Crystal record: PdPtS4O10 (P-1)

PdPtS4O10 was derived from PtSe2O5 (C2/c; itself made from PdSe2O5 by substitution) by replacing 50% of the Pt by Pd in an ordered pattern, then replacing Se by S.

How was it computed?
The geometry is from rVV10 (our DFT code, 420 eV cutoff) under symmetry constraints. Single-point runs followed with the hybrid HSE06@PBE (GPAW).

Computing times, on virtual CPUs of a shared Intel Xeon (Granite Rapids) server
Method | k-points | One run
rVV10 (our DFT code) | 5×5×4 | 2.4 min on 1 CPU
HSE06@PBE (GPAW) | 3×3×2 | not given
One run is the wall time to compute the 16-atom cell from scratch, at fixed geometry with those k-points, plus any analysis of its bands, orbitals and charges, which differs between methods.

The cell's proportions changed by 35% as it relaxed. The relaxed crystal lies within 0.1 Å of the higher symmetry C2/m. In a test of crystals so near a higher symmetry, about one in twenty had stopped over 1 meV per atom short of its minimum. Spin-orbit coupling is left out of the properties listed below, though the crystal holds Pt. The formation energy's elemental references include the S8 molecule. In rVV10, the conduction edge lies off the points of symmetry and was only roughly located, which at times puts the electron mass 10% or more off. The geometry comes from the rVV10 functional, which tends to make lattice constants too large, by up to about 3%.

What does the calculation predict?
Band gap (eV): rVV10 gives 0.51, HSE06@PBE gives 2.04
Formation energy (eV/atom): rVV10 gives −0.941
Volume per atom (Å³): rVV10 gives 14.72
Harmonic-mean electron mass (m_e): rVV10 gives 2.438

In rVV10 the gap is nearly direct; the valence edge is mainly Pd d and Pt d; the conduction edge is mainly Pd d and O p.

What is known of its stability?
At 0 K, rVV10 finds almost no stiffness against one strain.

Where are the atoms?
The crystal is triclinic (P-1). Its primitive cell in extended XYZ format, in Å:
16
Lattice="0.7357 -3.1336 5.7646 0.8099 3.1272 5.7556 -6.4184 0.0275 0.8491" pbc="T T T"
O -2.28 -1.746 4.661
O 0.612 -1.747 7.277
O -2.593 1.768 7.709
O -5.485 1.768 5.093
O -0.833 -0.096 5.972
O -4.039 0.117 6.397
O -2.983 1.767 4.755
O -5.096 1.768 8.032
O -1.89 -1.746 7.614
O 0.224 -1.747 4.337
S -4.232 0.899 4.877
S -3.831 0.899 7.915
S -1.042 -0.878 4.454
S -0.64 -0.878 7.492
Pd -3.209 0.014 0.425
Pt 0 0 0